Relaxed structures: Ni2GaAs

Films of Ni2GaAs with (100) faces were cut to different thicknesses. Each has the bulk's composition, and bare surfaces. Indices refer to the conventional cell of the ordered crystal (Pmn21). The in-plane lattice was held at the bulk's, and all atoms relaxed.

Ni2GaAs (Pmn21), relaxed in PBEsol (GPAW):
{"group": "Pmn2_1", "cell": {"a": 3.436, "b": 5.373, "c": 5.733}, "sites": [["As", "2a", 0, 0.9287, 0.4149], ["Ga", "2a", 0, 0.4473, 0.0916], ["Ni", "2a", 0, 0.2465, 0.6845], ["Ni", "2a", 0, 0.7703, 0.8091]]}

The (100) surface of Ni2GaAs (Pmn21), 3.4 Å film, relaxed in PBEsol (GPAW):
8
Lattice="5.3734 0 0 0 5.7326 0 0 0 14.7137" pbc="T T F"
As 0 0 6.091
Ga 2.687 2.867 6.058
Ni 1.302 1.433 7.357
Ni 4.071 1.433 7.357
Ni 1.302 4.3 7.357
Ni 4.071 4.299 7.357
As 0 2.866 8.622
Ga 2.687 0 8.655

The (100) surface of Ni2GaAs (Pmn21), 5.1 Å film, relaxed in PBEsol (GPAW):
12
Lattice="5.3734 0 0 0 5.7326 0 0 0 16.4274" pbc="T T F"
As 5.02 0.414 6.431
Ga 2.368 2.444 6.593
Ni 4.139 3.999 6.682
Ni 1.365 4.638 6.65
Ni 1.185 1.055 8.214
Ni 4.058 1.715 8.214
As 0.332 3.314 8.214
Ga 2.99 5.32 8.214
Ni 4.139 3.999 9.746
Ga 2.368 2.444 9.834
Ni 1.365 4.638 9.777
As 5.02 0.414 9.996

The (100) surface of Ni2GaAs (Pmn21), 6.9 Å film, relaxed in PBEsol (GPAW):
16
Lattice="5.3734 0 0 0 5.7326 0 0 0 18.1411" pbc="T T F"
As 4.972 0.432 6.313
Ga 2.364 2.496 6.623
Ni 4.143 4.033 6.689
Ni 1.32 4.659 6.695
Ni 1.192 1.064 8.101
Ni 4.048 1.692 8.132
As 0.295 3.328 8.238
Ga 2.968 5.226 8.306
Ga 2.406 2.36 9.835
As 5.078 0.462 9.904
Ni 4.182 3.93 10.04
Ni 1.326 4.559 10.009
Ni 4.053 1.793 11.446
Ni 1.231 1.167 11.452
Ga 3.01 5.362 11.518
As 0.401 3.299 11.828
